Relaxed structures: Nb5Se4

In Nb5Se4, one Nb atom in 15 (7-fold site) was replaced by Ti, V or Mo. All runs used one cell of 27 atoms, in which the atoms and the lattice relaxed.

Ti substituting for Nb (7-fold site) in Nb5Se4 (I4/m), 1 in 15, relaxed in r2SCAN:
27
Lattice="-4.9631 4.9421 -5.1938 4.9706 4.9496 5.1938 4.9631 -4.9421 -5.1938" pbc="T T T"
Nb -0.002 0.008 -6.925
Se 2.8 0.62 -6.925
Se -0.568 2.787 -6.925
Se 4.378 -2.151 -5.197
Nb 1.923 -1.247 -5.2
Nb 1.253 1.903 -5.166
Se 2.24 4.343 -5.203
Nb 6.216 -3.039 -3.49
Se 2.794 0.573 -3.451
Se -0.585 2.791 -3.46
Nb -3.041 3.695 -3.456
Nb 3.041 6.216 -3.461
Nb 3.707 3.019 -3.409
Nb 1.936 -1.265 -1.731
Nb 8.005 1.27 -1.731
Nb 1.256 1.927 -1.731
Se 5.562 2.152 -1.731
Se 2.15 4.389 -1.731
Ti -1.275 7.94 -1.731
Nb 3.707 3.019 -0.054
Se 2.794 0.573 -0.011
Nb 3.041 6.216 -0.002
Se 0.556 7.135 -0.009
Nb 0.008 9.887 0
Se 5.519 2.193 1.74
Se 2.24 4.343 1.741
Nb 4.971 4.945 1.732

Ti substituting for Nb (7-fold site) in Nb5Se4 (I4/m), 1 in 15, relaxed in PBEsol:
27
Lattice="-4.9203 4.9088 -5.1138 4.923 4.9115 5.1138 4.9203 -4.9088 -5.1138" pbc="T T T"
Nb -0.001 0.007 -6.818
Se 2.789 0.6 -6.818
Se -0.558 2.772 -6.818
Se 4.351 -2.131 -5.114
Nb 1.919 -1.24 -5.118
Nb 1.244 1.903 -5.094
Se 2.2 4.325 -5.124
Nb 6.164 -3.005 -3.429
Se 2.779 0.56 -3.401
Se -0.57 2.778 -3.409
Nb 3.672 2.985 -3.372
Nb -3.002 3.669 -3.405
Nb 2.995 6.164 -3.41
Nb 1.928 -1.25 -1.705
Nb 7.921 1.256 -1.705
Nb 1.242 1.92 -1.705
Se 5.499 2.13 -1.705
Se 2.125 4.36 -1.705
Ti -1.261 7.879 -1.705
Se 2.779 0.56 -0.008
Nb 3.672 2.985 -0.037
Nb 2.995 6.164 0.001
Se 0.541 7.072 -0.012
Nb 0 9.814 -0.002
Se 5.461 2.163 1.716
Se 2.2 4.325 1.715
Nb 4.92 4.905 1.707

Ti substituting for Nb (7-fold site) in Nb5Se4 (I4/m), 1 in 15, relaxed in HSE06:
27
Lattice="-4.9352 4.9229 -5.1423 4.9341 4.9218 5.1423 4.9352 -4.9229 -5.1423" pbc="T T T"
Nb 0.001 0.009 -6.856
Se 2.786 0.606 -6.856
Se -0.566 2.775 -6.856
Se 4.356 -2.149 -5.142
Nb 1.924 -1.25 -5.147
Nb 1.253 1.905 -5.123
Se 2.219 4.328 -5.149
Nb 4.933 4.916 -5.141
Nb 6.188 -3.018 -3.448
Se 2.771 0.567 -3.417
Se -0.579 2.773 -3.428
Nb 3.679 2.991 -3.379
Nb -3.012 3.673 -3.423
Nb 3.004 6.187 -3.423
Nb 1.937 -1.265 -1.714
Nb 7.94 1.264 -1.714
Nb 1.245 1.927 -1.714
Se 5.521 2.14 -1.714
Se 2.137 4.364 -1.714
Ti -1.289 7.896 -1.714
Se 2.771 0.567 -0.011
Nb 3.679 2.991 -0.049
Nb 3.004 6.187 -0.005
Se 0.544 7.1 -0.011
Se 5.48 2.178 1.726
Se 2.219 4.328 1.721
Nb 4.933 4.916 1.713

V substituting for Nb (7-fold site) in Nb5Se4 (I4/m), 1 in 15, relaxed in r2SCAN:
27
Lattice="-4.9661 4.9334 -5.1757 4.9672 4.9345 5.1757 4.9661 -4.9334 -5.1757" pbc="T T T"
Nb -0.006 0.007 -6.901
Se 2.816 0.659 -6.901
Se -0.584 2.776 -6.901
Se 4.382 -2.149 -5.176
Nb 1.933 -1.238 -5.187
Nb 1.247 1.918 -5.161
Se 2.238 4.315 -5.21
Nb 6.213 -3.015 -3.465
Nb 3.023 6.185 -3.463
Se 2.791 0.574 -3.445
Se -0.584 2.785 -3.45
Nb 3.711 3.005 -3.403
Nb -3.033 3.696 -3.439
Nb 1.924 -1.264 -1.725
Nb 7.997 1.249 -1.725
Nb 1.25 1.922 -1.725
Se 5.557 2.136 -1.725
Se 2.145 4.373 -1.725
V -1.222 7.954 -1.725
Se 2.791 0.574 -0.005
Nb 3.711 3.005 -0.047
Nb 3.023 6.185 0.012
Se 0.542 7.105 -0.014
Nb -0.001 9.852 -0.014
Se 5.508 2.172 1.739
Nb 4.965 4.918 1.739
Se 2.238 4.315 1.759

V substituting for Nb (7-fold site) in Nb5Se4 (I4/m), 1 in 15, relaxed in PBEsol:
27
Lattice="-4.9179 4.9086 -5.0949 4.9116 4.9023 5.0949 4.9179 -4.9086 -5.0949" pbc="T T T"
Se 2.802 0.631 -6.793
Se -0.571 2.764 -6.793
Se 4.35 -2.135 -5.091
Nb 1.928 -1.228 -5.105
Nb 1.239 1.918 -5.09
Se 2.197 4.305 -5.131
Nb 6.157 -2.991 -3.402
Se 2.774 0.561 -3.393
Se -0.568 2.773 -3.4
Nb 3.668 2.976 -3.366
Nb -2.99 3.68 -3.386
Nb 2.968 6.143 -3.408
Nb 1.921 -1.249 -1.698
Nb 7.902 1.237 -1.698
Nb 1.235 1.918 -1.698
Se 5.485 2.121 -1.698
Se 2.113 4.35 -1.698
Nb 4.904 4.908 -1.698
V -1.223 7.88 -1.698
Se 2.774 0.561 -0.004
Nb 3.668 2.976 -0.031
Nb 2.968 6.143 0.011
Se 0.52 7.062 -0.02
Nb -0.01 9.795 -0.012
Se 5.438 2.154 1.718
Se 2.197 4.305 1.734
Nb 4.908 4.887 1.711

V substituting for Nb (7-fold site) in Nb5Se4 (I4/m), 1 in 15, relaxed in HSE06:
27
Lattice="-4.9387 4.9089 -5.1187 4.9392 4.9094 5.1187 4.9387 -4.9089 -5.1187" pbc="T T T"
Se 2.803 0.641 -6.825
Se -0.583 2.754 -6.825
Se 2.215 4.303 -5.154
Se 4.359 -2.144 -5.115
Nb 1.935 -1.234 -5.124
Nb 1.246 1.925 -5.115
Nb 6.184 -2.984 -3.416
Se 2.772 0.575 -3.411
Se -0.579 2.765 -3.416
Nb 3.689 2.976 -3.382
Nb -3.004 3.675 -3.407
Nb 2.991 6.152 -3.425
Nb 1.93 -1.256 -1.706
Nb 7.937 1.248 -1.706
Nb 1.242 1.926 -1.706
Se 5.52 2.134 -1.706
Se 2.146 4.345 -1.706
Nb 4.934 4.914 -1.706
V -1.216 7.908 -1.706
Se 2.772 0.575 -0.002
Nb 3.689 2.976 -0.03
Nb 2.991 6.152 0.013
Se 0.546 7.07 -0.014
Se 5.485 2.161 1.72
Se 2.215 4.303 1.741
Nb 4.934 4.891 1.725
Nb 4.934 4.891 5.1

Mo substituting for Nb (7-fold site) in Nb5Se4 (I4/m), 1 in 15, relaxed in r2SCAN:
27
Lattice="-4.9604 4.9675 -5.1673 4.9585 4.9656 5.1673 4.9604 -4.9675 -5.1673" pbc="T T T"
Se 2.792 0.623 -6.89
Se -0.593 2.788 -6.89
Se 4.378 -2.186 -5.165
Nb 1.944 -1.246 -5.174
Nb 1.25 1.956 -5.169
Se 2.177 4.37 -5.187
Nb 6.21 -3.011 -3.443
Se 2.788 0.583 -3.45
Se -0.582 2.782 -3.448
Nb 3.709 3.022 -3.431
Nb -3.017 3.722 -3.438
Nb 3.012 6.205 -3.449
Nb 1.923 -1.252 -1.722
Nb 7.975 1.234 -1.722
Nb 1.255 1.94 -1.722
Se 5.542 2.164 -1.722
Se 2.159 4.386 -1.722
Nb 4.956 4.967 -1.722
Mo -1.207 8.027 -1.722
Se 2.788 0.583 0.005
Nb 3.709 3.022 -0.014
Nb 3.012 6.205 0.005
Se 0.569 7.141 0.003
Nb 0.002 9.925 -0.006
Se 5.529 2.173 1.72
Se 2.177 4.37 1.742
Nb 4.962 4.957 1.728

Mo substituting for Nb (7-fold site) in Nb5Se4 (I4/m), 1 in 15, relaxed in PBEsol:
27
Lattice="-4.9191 4.9289 -5.0937 4.9129 4.9227 5.0937 4.9191 -4.9289 -5.0937" pbc="T T T"
Se 2.779 0.597 -6.792
Se -0.579 2.772 -6.792
Se 4.352 -2.16 -5.089
Nb 1.938 -1.236 -5.099
Nb 1.241 1.949 -5.101
Se 2.148 4.348 -5.114
Nb 6.16 -2.98 -3.388
Se 2.772 0.57 -3.4
Se -0.567 2.769 -3.401
Nb 3.676 2.986 -3.393
Nb -2.981 3.693 -3.391
Nb 2.968 6.154 -3.4
Nb 1.924 -1.242 -1.698
Nb 7.896 1.227 -1.698
Nb 1.24 1.932 -1.698
Se 5.48 2.14 -1.698
Se 2.134 4.354 -1.698
Nb 4.91 4.922 -1.698
Mo -1.21 7.931 -1.698
Se 2.772 0.57 0.004
Nb 3.676 2.986 -0.003
Nb 2.968 6.154 0.004
Se 0.55 7.078 -0.002
Nb -0.004 9.844 -0.006
Se 5.47 2.149 1.7
Se 2.148 4.348 1.718
Nb 4.915 4.915 1.704

Mo substituting for Nb (7-fold site) in Nb5Se4 (I4/m), 1 in 15, relaxed in HSE06:
27
Lattice="-4.9295 4.9521 -5.1133 4.9209 4.9435 5.1133 4.9295 -4.9521 -5.1133" pbc="T T T"
Se 2.77 0.617 -6.818
Se -0.593 2.771 -6.818
Se 4.348 -2.186 -5.109
Nb 1.949 -1.237 -5.119
Nb 1.241 1.961 -5.113
Se 2.156 4.352 -5.136
Nb 6.17 -2.991 -3.41
Se 2.769 0.582 -3.414
Se -0.581 2.766 -3.413
Nb 3.681 2.996 -3.403
Nb -2.981 3.715 -3.404
Nb 2.97 6.174 -3.411
Nb 1.928 -1.244 -1.704
Nb 7.902 1.22 -1.704
Nb 1.244 1.945 -1.704
Se 5.5 2.161 -1.704
Se 2.145 4.364 -1.704
Nb 4.918 4.944 -1.704
Mo -1.203 7.981 -1.704
Se 2.769 0.582 0.005
Nb 3.681 2.996 -0.006
Nb 2.97 6.174 0.002
Se 0.562 7.119 0.003
Nb -0.005 9.887 -0.007
Se 5.492 2.167 1.701
Se 2.156 4.352 1.727
Nb 4.925 4.935 1.711
